LaRuRh2B (P4/mmm)

This crystal was modelled from ScRuRh2B (P4/mmm) by replacing Sc by La.

The geometry is from r2SCAN (our DFT code, 500 eV cutoff) under symmetry constraints. Values from PBEsol (our DFT code) follow a separate relaxation.

Computing times, on virtual CPUs of a shared AMD EPYC server
Method | k-points | One run
r2SCAN (our DFT code) | 10×10×10 | 51 s on 1 CPU
PBEsol (our DFT code) | 10×10×10 | 26 s on 1 CPU
revTPSS (VASP) | 10×10×10 | not given
OFR2 (VASP) | 10×10×10 | not given
HSE06 (our DFT code) | 8×8×8 | 61 s on 4 CPUs
HSE12+SOC (our DFT code) | 8×8×8 | 1.8 min on 16 CPUs
One run is the wall time to compute the 5-atom cell from scratch, at fixed geometry with those k-points, plus any analysis of its bands, orbitals and charges, which differs between methods.

The plasma energy is the unscreened one, from the bands' slopes on the Fermi surface, which was sampled on a fine grid of its own, and not on the k-mesh. It is not the plasmon's energy, which is shifted by transitions between bands. Among metals that have been measured, Drude fits to optical data mostly come within 10% of such values for simple and noble metals. They are up to about 40% lower for transition metals and their compounds, and lower still for strongly correlated ones. The mean over directions is a root mean square. The resistivity is only the part that phonons cause in a perfect, ordered crystal, by the Boltzmann equation with harmonic phonons and no thermal expansion. In tests, half of 74 compounds measured 1.1 to 2 times r2SCAN's value, or 1.2 to 2.1 times PBEsol's, in part from their defects. A quarter measured more, carbides often several times as much, and a few about a third less than was computed. The mean over directions is the inverse of the mean conductivity, and is near a polycrystal's value.

data_LaRuRh2B
_symmetry_space_group_name_H-M 'P4/mmm'
_symmetry_Int_Tables_number 123
_cell_length_a 4.245
_cell_length_b 4.245
_cell_length_c 4.277
_cell_angle_alpha 90
_cell_angle_beta 90
_cell_angle_gamma 90
loop_
_atom_site_label
_atom_site_fract_x
_atom_site_fract_y
_atom_site_fract_z
B1 0.5 0.5 0.5
La1 0 0 0
Ru1 0.5 0.5 0
Rh1 0 0.5 0.5

Property | Method and value
Formation energy (eV/atom) | r2SCAN gives −0.528, PBEsol gives −0.477
Volume per atom (Å³) | r2SCAN gives 15.42, PBEsol gives 15.04
Resistivity from phonons at 300 K (mean over directions), in μΩ cm | r2SCAN gives 21.1, PBEsol gives 18.9
Drude plasma energy (mean over directions), in eV | r2SCAN gives 4.56, PBEsol gives 4.61

It has no band gap in r2SCAN, and the states at the Fermi level are mainly Rh d and Ru d. It has none in HSE06 or HSE12+SOC either.

At 0 K, r2SCAN finds no imaginary vibration in a supercell of 135 atoms.